Relaxed structures from a DFT study of interstitial As in Si3N4 (P63/m)

They can include metastable forms and reference structures, such as a clean host or a free molecule. Learned potentials proposed many of the starting structures, and made any amorphous part.

A periodic cell (AsN96Si72, charge -3), relaxed in r2SCAN:
169
Lattice="0 13.1731 0 11.4083 6.5866 0 -3.8028 6.5866 -11.6244" pbc="T T T"
N -2.43 8.547 -10.899
N 1.016 10.987 -10.897
N 3.8 10.962 -10.895
Si -2.209 11.643 -10.895
Si 5.393 11.635 -10.897
Si 2.421 12.005 -10.895
N -2.387 13.368 -10.898
N 5.213 13.361 -10.899
N 1.376 15.125 -10.898
Si -0.207 15.834 -10.896
Si 7.393 15.841 -10.896
N 0.006 17.55 -10.895
N -2.778 17.573 -10.899
N 4.824 17.57 -10.888
N 7.606 17.557 -10.895
Si 1.597 18.229 -10.893
Si -1.373 18.592 -10.897
Si 6.223 18.595 -10.892
N 1.409 19.952 -10.887
N 5.18 21.719 -10.887
Si 3.593 22.417 -10.892
N -1.407 6.376 -9.454
N 6.239 11.185 -9.454
N 6.581 15.333 -9.453
Si -1.592 8.098 -9.444
N 2.787 8.748 -9.446
N 0.004 8.769 -9.446
Si 0.205 10.49 -9.443
N -1.382 11.182 -9.446
N 2.406 12.952 -9.446
Si -2.413 14.319 -9.444
Si 5.182 14.312 -9.444
Si 2.212 14.672 -9.444
N -1.02 15.348 -9.446
N 3.803 15.358 -9.446
Si 4.018 17.08 -9.427
N 2.43 17.779 -9.446
N 6.196 19.541 -9.445
Si 1.388 20.895 -9.426
Si 6.007 21.266 -9.427
N 7.606 21.94 -9.446
Si 7.822 23.658 -9.444
Si -1.382 5.433 -7.992
N -2.445 8.535 -8.005
Si 3.573 9.269 -7.976
N 0.989 11.025 -8.001
N 3.815 10.977 -8.019
Si -2.214 11.643 -7.986
Si 5.409 11.635 -7.993
Si 2.423 12 -7.986
N -2.342 13.373 -8.001
N 5.23 13.355 -8.005
N 1.357 15.084 -8.001
Si -0.205 15.838 -7.986
Si 7.385 15.827 -7.992
N 7.612 17.536 -8.019
N -0.015 17.555 -8.019
N 4.842 17.564 -7.978
Si 1.586 18.199 -7.977
Si 6.253 18.6 -7.976
N 1.396 19.94 -7.978
N 5.176 21.737 -7.978
N 8.627 24.178 -8.005
N -0.061 8.807 -6.573
N 2.635 8.915 -6.599
N 3.802 15.284 -6.573
N 2.362 17.564 -6.6
N 6.414 19.589 -6.599
N 7.67 21.977 -6.573
N -1.434 6.383 -6.549
Si 1.327 7.768 -6.539
Si -1.632 8.107 -6.528
Si 0.183 10.509 -6.537
Si 7.85 10.516 -6.528
N -1.412 11.201 -6.527
N 6.258 11.207 -6.549
N 2.405 12.916 -6.527
Si 5.195 14.274 -6.528
Si 2.206 14.644 -6.537
N 6.589 15.307 -6.549
N -0.989 15.364 -6.527
Si 4.009 17.005 -6.538
Si 9.023 20.915 -6.537
Si 6.076 21.296 -6.538
N 0.103 4.429 -5.082
Si 1.841 5.204 -5.085
Si -1.282 5.439 -5.082
As 3.798 6.581 -5.12
N 1.091 6.852 -5.08
N 5.404 8.786 -5.08
Si 3.601 8.96 -5.085
N 3.797 10.853 -5.082
N 0.973 11.013 -5.084
N 8.675 11.013 -5.082
Si 5.365 11.547 -5.082
Si 2.453 11.924 -5.084
N 5.213 13.31 -5.082
N 1.375 15.077 -5.084
N 8.933 15.159 -5.082
Si -0.154 15.902 -5.084
Si 7.33 15.91 -5.082
N 4.919 17.257 -5.08
N 7.512 17.615 -5.081
Si 9.112 18.242 -5.084
Si 5.971 18.731 -5.085
N 9.064 19.979 -5.084
N -0.988 2.191 -3.64
N 2.37 4.406 -3.567
N 6.398 6.415 -3.567
Si 1.326 7.768 -3.624
Si 6.077 8.124 -3.624
N -0.059 8.808 -3.592
N 7.671 8.803 -3.592
N 2.645 8.9 -3.568
Si 0.182 10.511 -3.632
Si 7.849 10.515 -3.636
N 6.257 11.207 -3.614
N 2.404 12.916 -3.64
N 9.974 12.969 -3.614
Si 5.194 14.275 -3.636
Si 2.205 14.642 -3.632
Si 9.777 14.693 -3.636
N 3.8 15.284 -3.592
N 6.59 15.306 -3.614
Si 4.01 17.004 -3.623
N 9.997 17.788 -3.64
Si 9.025 20.915 -3.632
Si -0.205 2.665 -2.181
Si 1.588 5.027 -2.188
Si 6.251 5.427 -2.188
N 1.399 6.767 -2.185
N 5.175 8.562 -2.185
Si 3.574 9.267 -2.189
N 0.99 11.024 -2.169
N 8.626 11.002 -2.159
Si 5.407 11.637 -2.172
Si 2.423 12.001 -2.181
Si 10.026 12.017 -2.172
N 5.228 13.357 -2.159
N 1.357 15.085 -2.169
N 8.966 15.123 -2.159
Si 7.387 15.827 -2.172
N 4.84 17.566 -2.184
Si 9.194 18.229 -2.181
N 9.066 19.959 -2.169
N -0.012 4.381 -2.148
N 3.813 10.976 -2.148
N 7.612 17.538 -2.148
Si 4.017 3.908 -0.736
N 2.429 4.606 -0.717
N 6.196 6.366 -0.717
Si 1.39 7.722 -0.737
Si 8.994 7.73 -0.726
Si 6.006 8.091 -0.737
N 2.788 8.749 -0.717
N 0.006 8.769 -0.72
N 7.605 8.765 -0.719
N 10.388 8.759 -0.721
Si 0.208 10.489 -0.726
Si 7.821 10.483 -0.718
N 6.238 11.186 -0.714
N 2.404 12.953 -0.721
N 10.001 12.962 -0.714
Si 5.181 14.314 -0.718
Si 2.211 14.675 -0.726
Si 9.819 14.684 -0.718
N 6.581 15.333 -0.713
N 3.801 15.359 -0.719
N 10.028 17.769 -0.721

A periodic cell (AsN48Si36, charge -3), relaxed in r2SCAN:
85
Lattice="3.8028 -6.5866 5.8122 -7.6055 0 5.8122 -3.8028 -6.5866 -5.8122" pbc="T T T"
N -2.831 -8.708 -2.182
N -6.187 -6.376 -2.158
N -2.458 -4.636 -2.146
Si -3.529 -9.322 -0.7
N -5.161 -8.578 -0.708
N -8.76 -6.808 -0.683
N -1.422 -6.778 -0.707
Si -6.321 -5.432 -0.699
Si -1.604 -5.051 -0.7
N -4.874 -4.421 -0.694
N -1.496 -2.123 -0.689
N -1.275 -10.537 -0.593
Si -5.994 -8.109 0.739
Si -8.947 -7.742 0.746
Si -4.058 -3.924 0.749
Si -0.255 -10.396 0.779
N -7.584 -8.803 0.763
N -2.83 -8.682 0.772
N 0 -8.691 0.83
Si -1.412 -7.705 0.759
N -6.196 -6.385 0.753
N -2.47 -4.626 0.751
N -3.86 -2.206 0.769
Si -2.265 -1.536 0.755
Si -2.421 -12.021 2.189
Si -5.361 -11.584 2.195
N -3.761 -10.95 2.159
N -1.031 -10.984 2.224
Si -3.599 -9.23 2.213
N -5.162 -8.498 2.199
N -9.022 -6.784 2.197
N -1.483 -6.77 2.215
Si -6.242 -5.457 2.212
Si 1.318 -5.409 2.193
Si -9.228 -5.053 2.194
Si -1.625 -5.048 2.21
N -7.622 -4.411 2.213
N -4.83 -4.441 2.211
N -0.048 -4.351 2.163
Si -7.398 -2.7 2.216
Si 0.193 -2.642 2.184
N -1.406 -1.974 2.196
N -6.033 -10.83 3.56
N -7.639 -8.81 3.645
N 1.095 -6.396 3.585
N -6.499 -2.333 3.647
N -3.806 -2.195 3.638
Si -7.825 -10.656 3.713
Si -0.239 -10.507 3.677
N -2.801 -8.763 3.68
N -0.029 -8.797 3.669
Si -6.055 -8.168 3.659
Si 1.567 -8.076 3.656
Si -8.987 -7.757 3.652
Si -1.39 -7.732 3.669
N -6.222 -6.401 3.661
N -2.44 -4.603 3.666
Si -4.029 -3.902 3.66
Si -2.211 -1.519 3.666
Si -5.204 -1.14 3.674
Si -5.619 -11.716 5.068
N -3.888 -10.993 5.133
Si -3.639 -9.294 5.119
N -5.182 -8.501 5.133
N -1.472 -6.797 5.126
Si 1.578 -5.477 5.09
Si -6.235 -5.426 5.097
Si -1.561 -5.06 5.107
N -7.617 -4.381 5.115
N -4.816 -4.425 5.11
N 0.027 -4.431 5.1
Si -7.42 -2.643 5.096
N -2.423 -4.611 6.55
N -6.59 -2.147 6.544
N -6.248 -11.08 6.612
N -2.809 -8.777 6.573
Si -6.009 -8.069 6.586
Si -1.424 -7.726 6.582
N -6.215 -6.351 6.552
N 1.329 -6.41 6.593
Si -4.021 -3.924 6.582
N -5.173 -8.554 8.033
N -1.422 -6.759 8.03
N -4.904 -4.358 7.986
As -3.872 -6.307 10.282

A periodic cell (AsN96Si72, charge -3), relaxed in r2SCAN:
169
Lattice="0 13.1731 0 11.4083 6.5866 0 -3.8028 6.5866 -11.6244" pbc="T T T"
N -2.419 8.566 -10.897
N 1.025 11.009 -10.893
N 3.796 10.991 -10.905
Si -2.2 11.676 -10.887
Si 5.392 11.66 -10.901
Si 2.422 12.047 -10.88
N -2.402 13.395 -10.919
N 5.231 13.381 -10.911
N 1.385 15.165 -10.912
Si -0.214 15.862 -10.881
Si 7.408 15.866 -10.889
N -2.786 17.619 -10.917
N 0.02 17.579 -10.915
N 4.841 17.592 -10.911
N 7.615 17.584 -10.892
Si 1.611 18.258 -10.901
Si -1.365 18.613 -10.898
Si 6.227 18.622 -10.898
N 1.41 19.98 -10.91
N 5.176 21.747 -10.907
Si 3.592 22.445 -10.896
N 0.004 8.772 -9.458
N 6.229 11.217 -9.46
Si -2.461 14.347 -9.454
Si 5.218 14.327 -9.452
Si 2.263 14.765 -9.453
N -1.083 15.407 -9.479
N 3.871 15.385 -9.509
N 2.477 17.86 -9.47
N 6.145 19.56 -9.453
N 2.801 21.917 -9.451
N 7.579 21.99 -9.492
Si 7.818 23.697 -9.454
N -1.397 6.382 -9.449
Si -1.587 8.099 -9.441
Si 0.227 10.486 -9.435
N -1.365 11.193 -9.447
N 2.419 13.008 -9.439
N 6.618 15.343 -9.446
Si 4.033 17.103 -9.447
Si 1.389 20.903 -9.437
Si 6.007 21.289 -9.444
N 1.6 15.522 -8.09
N 8.722 19.951 -8.063
Si -1.355 5.406 -7.992
N -2.429 8.542 -7.993
Si 3.604 9.272 -7.995
N 1.126 10.843 -8.007
N 3.824 10.98 -8.014
N 8.598 11.052 -8.015
Si -2.218 11.686 -7.998
Si 5.417 11.653 -7.983
Si 2.425 12.034 -7.979
N 5.245 13.383 -8.001
Si 7.395 15.841 -7.977
N -0.001 17.539 -8.014
N 7.598 17.549 -8.001
N 4.827 17.571 -7.983
Si 1.58 18.186 -7.997
Si 6.234 18.608 -7.989
N 1.41 19.954 -7.991
N 5.189 21.733 -7.988
Si -0.195 15.694 -7.939
As -0.04 13.46 -7.173
Si 1.391 7.752 -6.551
Si 0.205 10.535 -6.555
Si 2.011 14.631 -6.582
Si 9.207 20.875 -6.559
N -1.398 6.394 -6.545
Si -1.579 8.121 -6.539
N 0.011 8.797 -6.533
N 2.811 8.754 -6.539
Si 7.898 10.443 -6.535
N -1.475 11.056 -6.531
N 6.266 11.178 -6.54
N 2.677 12.952 -6.523
Si 5.116 14.327 -6.536
N 3.743 15.349 -6.515
N 6.563 15.338 -6.536
Si 3.987 17.047 -6.537
N 2.449 17.851 -6.523
N 6.157 19.546 -6.534
Si 6.075 21.281 -6.547
N 7.66 21.917 -6.536
N -1.251 15.814 -6.432
Si 1.619 5.109 -5.074
Si -1.385 5.471 -5.079
N 1.43 6.832 -5.082
N 5.203 8.552 -5.095
Si 3.621 9.251 -5.091
N 1.042 11.018 -5.097
N 3.838 10.959 -5.063
N 8.59 11.09 -5.053
Si 5.429 11.648 -5.097
Si 2.478 12.024 -5.098
N 5.246 13.374 -5.073
N 8.969 15.135 -5.082
Si 7.381 15.841 -5.095
Si -0.235 15.957 -5.061
N 4.817 17.571 -5.082
N 7.58 17.557 -5.069
Si 9.17 18.237 -5.088
Si 6.206 18.606 -5.088
N 0.025 4.488 -5.003
N 1.381 15.279 -5.039
N 8.951 19.95 -5.046
Si 0.216 10.529 -3.653
N -1.028 2.212 -3.607
N 2.456 4.66 -3.612
N 6.181 6.389 -3.627
Si 1.387 7.77 -3.638
Si 6.029 8.119 -3.643
N 0.005 8.811 -3.634
N 2.798 8.774 -3.632
N 7.613 8.809 -3.623
Si 7.823 10.528 -3.626
N 6.232 11.208 -3.618
N 2.403 12.99 -3.643
N 10.005 13.004 -3.615
Si 5.19 14.329 -3.634
Si 2.208 14.729 -3.648
Si 9.819 14.719 -3.632
N 3.814 15.374 -3.61
N 6.591 15.352 -3.625
Si 4.019 17.09 -3.63
N 10.029 17.792 -3.634
Si 8.987 20.93 -3.644
Si -0.202 2.691 -2.172
N 0.011 4.412 -2.155
Si 1.602 5.093 -2.173
Si 6.226 5.445 -2.177
N 1.412 6.818 -2.184
N 5.189 8.571 -2.187
Si 3.606 9.277 -2.184
N 1.019 11.027 -2.192
N 3.802 10.997 -2.179
N 8.634 11.024 -2.171
Si 5.397 11.664 -2.18
Si 2.425 12.045 -2.19
Si 10.038 12.042 -2.177
N 5.217 13.388 -2.173
N 1.384 15.158 -2.168
N 8.984 15.169 -2.176
Si 7.396 15.865 -2.182
N 4.834 17.589 -2.174
N 7.61 17.581 -2.179
Si 9.202 18.26 -2.185
N 9.027 19.984 -2.175
Si 4.022 3.93 -0.722
N 2.441 4.641 -0.721
N 6.196 6.395 -0.725
Si 1.392 7.765 -0.732
Si 9 7.758 -0.726
Si 6.016 8.123 -0.73
N 0.007 8.805 -0.742
N 2.796 8.781 -0.737
N 7.613 8.793 -0.743
N 10.401 8.782 -0.717
Si 0.215 10.522 -0.737
Si 7.828 10.51 -0.727
N 6.244 11.218 -0.734
N 2.406 12.983 -0.73
N 10.006 12.99 -0.725
Si 5.186 14.344 -0.727
Si 2.218 14.705 -0.724
Si 9.823 14.714 -0.727
N 3.808 15.388 -0.723
N 6.588 15.365 -0.729
N 10.032 17.796 -0.734

A periodic cell (AsN96Si72, charge +1), relaxed in r2SCAN:
169
Lattice="0 13.1731 0 11.4083 6.5866 0 -3.8028 6.5866 -11.6244" pbc="T T T"
N -2.426 8.553 -10.899
N 1.023 10.997 -10.893
N 3.804 10.986 -10.901
Si -2.204 11.656 -10.894
Si 5.395 11.66 -10.894
Si 2.419 12.025 -10.894
N -2.395 13.379 -10.893
N 5.218 13.384 -10.899
N 1.376 15.148 -10.893
Si -0.212 15.844 -10.893
Si 7.401 15.847 -10.894
N -2.789 17.588 -10.899
N -0.005 17.563 -10.901
N 4.821 17.597 -10.9
N 7.612 17.562 -10.9
Si 1.584 18.232 -10.897
Si -1.385 18.603 -10.894
Si 6.239 18.603 -10.897
N 1.421 19.962 -10.9
N 5.169 21.725 -10.9
Si 3.589 22.449 -10.898
N 2.786 8.765 -9.451
N 2.428 17.791 -9.451
N 6.198 19.554 -9.451
N -1.406 6.38 -9.445
Si -1.589 8.105 -9.444
N 0.003 8.781 -9.448
Si 0.212 10.5 -9.44
N -1.373 11.203 -9.442
N 6.229 11.204 -9.445
N 2.395 12.971 -9.442
Si -2.421 14.329 -9.44
Si 5.187 14.332 -9.444
Si 2.212 14.695 -9.44
N -1.019 15.35 -9.441
N 3.805 15.373 -9.448
N 6.589 15.353 -9.445
Si 4.013 17.09 -9.441
Si 1.385 20.915 -9.441
Si 6.012 21.279 -9.441
N 7.603 21.956 -9.448
Si 7.814 23.673 -9.444
Si -1.38 5.431 -7.993
N -2.427 8.555 -7.992
Si 3.593 9.263 -7.993
N 1.019 10.997 -7.987
N 3.803 10.979 -7.993
Si -2.21 11.658 -7.991
Si 5.393 11.656 -7.993
Si 2.42 12.018 -7.99
N -2.394 13.382 -7.987
N 5.216 13.381 -7.992
N 1.378 15.145 -7.987
Si -0.207 15.848 -7.99
Si 7.398 15.851 -7.993
N 0.002 17.565 -7.993
N 4.823 17.586 -7.994
N 7.607 17.567 -7.993
Si 1.593 18.241 -7.993
Si 6.226 18.607 -7.993
N 1.411 19.966 -7.994
N 5.178 21.731 -7.994
N 8.623 24.174 -7.992
N -1.405 6.379 -6.539
Si 1.381 7.741 -6.54
Si -1.595 8.102 -6.541
N -0.004 8.781 -6.533
N 2.781 8.763 -6.543
Si 0.207 10.499 -6.537
Si 7.814 10.506 -6.541
N -1.376 11.205 -6.536
N 6.227 11.203 -6.539
N 2.396 12.967 -6.536
Si 5.192 14.329 -6.541
Si 2.215 14.692 -6.537
N -1.016 15.353 -6.536
N 3.809 15.367 -6.533
N 6.589 15.355 -6.539
Si 4.017 17.086 -6.54
N 2.432 17.788 -6.543
N 6.198 19.559 -6.543
Si 8.989 20.921 -6.537
Si 6.014 21.283 -6.54
N 7.607 21.963 -6.533
N 0.009 4.388 -5.087
Si 1.601 5.068 -5.09
Si -1.365 5.429 -5.092
N 1.409 6.791 -5.089
N 5.177 8.562 -5.089
Si 3.588 9.256 -5.09
N 1.013 10.999 -5.082
N 3.795 10.975 -5.087
N 8.617 11.021 -5.08
Si 5.385 11.644 -5.092
Si 2.417 12.015 -5.088
N 5.236 13.376 -5.079
N 1.379 15.139 -5.081
N 8.966 15.127 -5.08
Si -0.202 15.847 -5.088
Si 7.392 15.864 -5.092
N 4.826 17.585 -5.089
N 7.607 17.575 -5.087
Si 9.197 18.249 -5.088
Si 6.222 18.614 -5.09
N 9.019 19.973 -5.081
N -1.016 2.187 -3.632
N 2.445 4.616 -3.639
N 6.191 6.397 -3.639
Si 1.374 7.734 -3.636
Si 6.011 8.12 -3.636
N -0.009 8.784 -3.622
N 2.775 8.752 -3.639
N 7.612 8.793 -3.622
Si 0.202 10.501 -3.634
Si 7.807 10.501 -3.648
N 6.186 11.136 -3.628
N 2.402 12.963 -3.632
N 10.082 12.964 -3.629
Si 5.19 14.338 -3.648
Si 2.216 14.685 -3.634
Si 9.822 14.685 -3.648
N 3.808 15.361 -3.622
N 6.551 15.424 -3.629
Si 4.027 17.084 -3.636
N 10.025 17.787 -3.632
Si 8.993 20.924 -3.634
Si -0.192 2.644 -2.18
N 0.051 4.353 -2.182
Si 1.631 5.064 -2.18
Si 6.21 5.468 -2.18
N 1.41 6.785 -2.179
N 5.171 8.563 -2.179
Si 3.57 9.232 -2.18
N 0.994 11.008 -2.18
N 3.744 10.956 -2.182
N 8.627 11.048 -2.165
Si 5.32 11.564 -2.19
Si 2.386 12.021 -2.18
Si 10.146 12 -2.19
N 5.252 13.354 -2.165
N 1.381 15.118 -2.179
N 8.938 15.123 -2.165
Si 7.354 15.961 -2.19
N 4.831 17.589 -2.179
N 7.616 17.629 -2.182
Si 9.217 18.273 -2.18
N 9.037 19.985 -2.179
As 7.607 13.174 -1.97
Si 4.024 3.917 -0.722
N 2.443 4.621 -0.72
N 6.188 6.394 -0.72
Si 1.38 7.733 -0.722
Si 8.995 7.746 -0.723
Si 6.007 8.114 -0.722
N 0.003 8.788 -0.731
N 2.78 8.75 -0.72
N 7.61 8.78 -0.73
N 10.392 8.772 -0.726
Si 0.205 10.506 -0.723
Si 7.813 10.482 -0.701
N 6.188 11.13 -0.748
N 2.4 12.964 -0.726
N 10.087 12.968 -0.748
Si 5.171 14.343 -0.701
Si 2.21 14.686 -0.723
Si 9.836 14.7 -0.701
N 3.799 15.369 -0.73
N 6.545 15.426 -0.748
N 10.027 17.789 -0.726

A periodic cell (AsN48Si36, charge -2, atomic moments summing to 0.6 μB), relaxed in r2SCAN:
85
Lattice="3.8028 -6.5866 5.8122 -7.6055 0 5.8122 -3.8028 -6.5866 -5.8122" pbc="T T T"
N -2.795 -8.744 -2.183
N -6.179 -6.408 -2.206
N -2.473 -4.621 -2.185
N -1.401 -1.921 -0.752
N -1.06 -10.963 -0.737
Si -3.603 -9.246 -0.729
N -5.203 -8.556 -0.724
N -1.479 -6.783 -0.726
N -9.046 -6.733 -0.742
Si -6.195 -5.499 -0.737
Si -1.654 -5.062 -0.725
N -4.811 -4.451 -0.732
Si -0.236 -10.462 0.721
N -7.642 -8.768 0.715
N -2.784 -8.773 0.723
N 0.01 -8.751 0.718
Si -9.023 -7.693 0.694
Si -1.372 -7.726 0.731
N -6.203 -6.4 0.73
N -2.471 -4.625 0.743
Si -4.056 -3.93 0.735
N -3.803 -2.219 0.722
Si -2.23 -1.508 0.708
Si -6.032 -8.12 0.758
N -7.691 -4.356 2.128
Si -2.447 -12.019 2.174
N -3.85 -11.003 2.163
N -1.06 -10.98 2.171
Si -3.597 -9.285 2.176
N -5.164 -8.545 2.191
N -9.059 -6.794 2.17
N -1.489 -6.785 2.205
Si -6.334 -5.421 2.163
Si 1.282 -5.393 2.184
Si -9.262 -5.081 2.169
Si -1.643 -5.055 2.199
N -4.875 -4.443 2.188
N -0.074 -4.335 2.231
Si -7.42 -2.659 2.163
Si 0.185 -2.637 2.181
N -1.407 -1.958 2.165
N -6.324 -11.289 3.57
Si -7.846 -10.476 3.612
Si -0.242 -10.49 3.621
N -2.693 -8.917 3.607
N -7.59 -8.769 3.629
N 0.004 -8.78 3.614
Si 1.581 -8.066 3.589
Si -1.39 -7.763 3.628
Si -8.958 -7.731 3.627
N -6.536 -6.342 3.577
N 1.366 -6.348 3.631
N -2.477 -4.584 3.65
Si -4.089 -3.906 3.636
N -6.614 -2.164 3.627
N -3.847 -2.191 3.625
Si -2.243 -1.541 3.626
Si -5.224 -1.115 3.644
Si -5.917 -8.06 3.734
Si -5.42 -11.45 5.072
N -3.737 -11.077 5.064
Si -3.57 -9.365 5.077
N -5.356 -9.279 5.082
As -4.231 -6.955 5.073
N -1.331 -6.802 5.083
Si -6.371 -5.444 5.081
Si 1.355 -5.412 5.083
Si -1.624 -5.071 5.084
N -0.034 -4.379 5.093
N -7.701 -4.336 5.084
N -4.962 -4.334 5.084
Si -7.434 -2.646 5.075
Si -5.929 -8.036 6.423
N -2.695 -8.906 6.55
Si -1.379 -7.775 6.529
N 1.391 -6.372 6.53
N -2.479 -4.6 6.519
Si -4.082 -3.892 6.529
N -6.625 -2.147 6.529
N -6.33 -11.284 6.564
N -6.538 -6.324 6.594
N -5.163 -8.476 7.966
N -1.432 -6.809 7.959
Si -1.647 -5.088 7.968
N -4.894 -4.392 7.974

A periodic cell (AsN48Si36, atomic moments summing to 0.6 μB), relaxed in r2SCAN:
85
Lattice="3.8028 -6.5866 5.8122 -7.6055 0 5.8122 -3.8028 -6.5866 -5.8122" pbc="T T T"
N -2.772 -8.773 -2.191
N -6.187 -6.387 -2.182
N -2.427 -4.626 -2.181
N -1.006 -11.024 -0.729
Si -3.581 -9.257 -0.731
N -5.16 -8.547 -0.732
N -9.013 -6.782 -0.736
N -1.42 -6.798 -0.733
Si -6.207 -5.445 -0.726
Si -1.596 -5.074 -0.73
N -4.809 -4.428 -0.728
N -1.365 -1.963 -0.738
Si -0.206 -10.518 0.729
N -7.613 -8.783 0.726
N -2.777 -8.761 0.722
N -0.005 -8.802 0.718
Si -6.004 -8.121 0.726
Si -8.989 -7.735 0.718
Si -1.375 -7.744 0.723
N -6.187 -6.397 0.722
N -2.429 -4.62 0.72
Si -4.013 -3.917 0.721
N -3.788 -2.203 0.716
Si -2.203 -1.516 0.718
Si -2.415 -12.026 2.175
Si -5.372 -11.622 2.182
N -3.773 -10.969 2.177
N -1.005 -11.02 2.177
Si -3.579 -9.254 2.182
N -5.16 -8.543 2.18
N -9.025 -6.801 2.175
N -1.417 -6.793 2.179
Si -6.21 -5.463 2.18
Si 1.279 -5.454 2.176
Si -9.201 -5.079 2.181
Si -1.612 -5.07 2.174
N -7.599 -4.437 2.186
N -4.814 -4.429 2.177
N -0.029 -4.365 2.17
Si -7.383 -2.741 2.177
Si 0.204 -2.656 2.172
N -1.371 -1.956 2.173
Si -0.21 -10.513 3.631
N -7.604 -8.782 3.63
N -2.78 -8.756 3.641
N -0.016 -8.794 3.636
Si -5.999 -8.119 3.635
Si 1.573 -8.128 3.633
Si -8.984 -7.742 3.628
Si -1.383 -7.733 3.641
N -6.196 -6.394 3.64
N 1.263 -6.402 3.633
N -2.426 -4.619 3.632
Si -4.015 -3.93 3.631
N -6.55 -2.225 3.616
N -3.787 -2.216 3.646
Si -2.201 -1.52 3.634
Si -5.156 -1.164 3.638
N -6.118 -11.028 3.66
Si -7.777 -10.496 3.671
Si -5.364 -11.633 5.093
N -3.771 -10.978 5.106
Si -3.576 -9.259 5.097
N -5.156 -8.535 5.1
N -1.427 -6.784 5.102
Si -6.245 -5.444 5.088
Si 1.377 -5.44 5.077
Si -1.572 -5.049 5.082
N -7.612 -4.389 5.077
N -4.818 -4.442 5.09
N 0.02 -4.383 5.07
Si -7.389 -2.677 5.074
N -6.223 -11.211 6.539
Si -6.022 -8.125 6.538
Si -1.362 -7.745 6.541
N -6.332 -6.4 6.534
N 1.418 -6.383 6.528
N -2.341 -4.472 6.519
Si -3.986 -3.911 6.507
N -6.578 -2.184 6.531
N -2.742 -8.813 6.558
N -5.216 -8.664 7.995
N -1.266 -6.791 7.998
N -4.804 -4.463 8
As -3.825 -6.375 8.087

A periodic cell (AsN48Si36, charge +3), relaxed in HSE06:
85
Lattice="3.8028 -6.5866 5.8122 -7.6055 0 5.8122 -3.8028 -6.5866 -5.8122" pbc="T T T"
N -2.755 -8.792 -2.182
N -6.231 -6.393 -2.181
N -2.419 -4.579 -2.181
N -1.006 -11.007 -0.722
Si -3.583 -9.265 -0.73
N -5.171 -8.574 -0.725
N -9.029 -6.8 -0.723
N -1.402 -6.782 -0.725
Si -6.23 -5.44 -0.729
Si -1.595 -5.061 -0.73
N -4.836 -4.411 -0.725
N -1.373 -1.958 -0.722
Si -0.204 -10.497 0.744
N -7.612 -8.796 0.737
N -2.769 -8.767 0.718
N 0.013 -8.783 0.736
Si -6.011 -8.116 0.722
Si -8.987 -7.752 0.741
Si -1.376 -7.738 0.722
N -6.204 -6.395 0.718
N -2.434 -4.605 0.717
Si -4.021 -3.912 0.722
N -3.809 -2.186 0.735
Si -2.217 -1.518 0.743
Si -5.342 -11.584 2.144
Si 1.289 -5.425 2.141
Si -7.355 -2.76 2.143
Si -2.398 -12.026 2.189
N -3.775 -10.971 2.18
N -1.007 -11.012 2.181
Si -3.577 -9.246 2.165
N -5.186 -8.597 2.173
N -9.034 -6.799 2.18
N -1.373 -6.783 2.173
Si -6.216 -5.455 2.165
Si -9.214 -5.087 2.189
Si -1.616 -5.065 2.166
N -7.613 -4.423 2.18
N -4.85 -4.386 2.173
N -0.023 -4.373 2.18
Si 0.202 -2.653 2.189
N -1.371 -1.955 2.182
N -6.311 -11.31 3.613
Si -0.225 -10.517 3.64
N -7.6 -8.754 3.624
N -2.797 -8.752 3.624
N -0.029 -8.792 3.624
Si -5.997 -8.091 3.615
Si -8.996 -7.721 3.64
Si -1.406 -7.738 3.615
N -6.178 -6.379 3.624
N 1.549 -6.4 3.612
N -2.433 -4.635 3.625
Si -4.007 -3.936 3.615
N -3.781 -2.217 3.625
N -6.639 -2.058 3.613
Si -2.189 -1.525 3.641
Si -7.852 -10.416 3.663
Si 1.54 -8.185 3.662
Si -5.096 -1.165 3.661
Si -5.386 -11.662 5.112
N -3.816 -10.981 5.069
Si -3.599 -9.268 5.062
N -5.186 -8.571 5.073
N -1.394 -6.796 5.074
Si -6.224 -5.425 5.061
Si 1.384 -5.422 5.114
Si -1.584 -5.073 5.062
N -7.6 -4.382 5.069
N -4.827 -4.399 5.074
N 0.008 -4.405 5.068
Si -7.405 -2.682 5.112
N -6.222 -11.191 6.544
N -2.795 -8.756 6.527
Si -6.023 -8.101 6.504
Si -1.383 -7.755 6.505
N -6.183 -6.377 6.526
N 1.396 -6.383 6.543
N -2.428 -4.633 6.527
Si -4.001 -3.91 6.504
N -6.58 -2.193 6.544
N -5.094 -8.449 8.004
N -1.541 -6.779 8.004
N -4.767 -4.541 8.005
As -3.818 -6.586 8.718
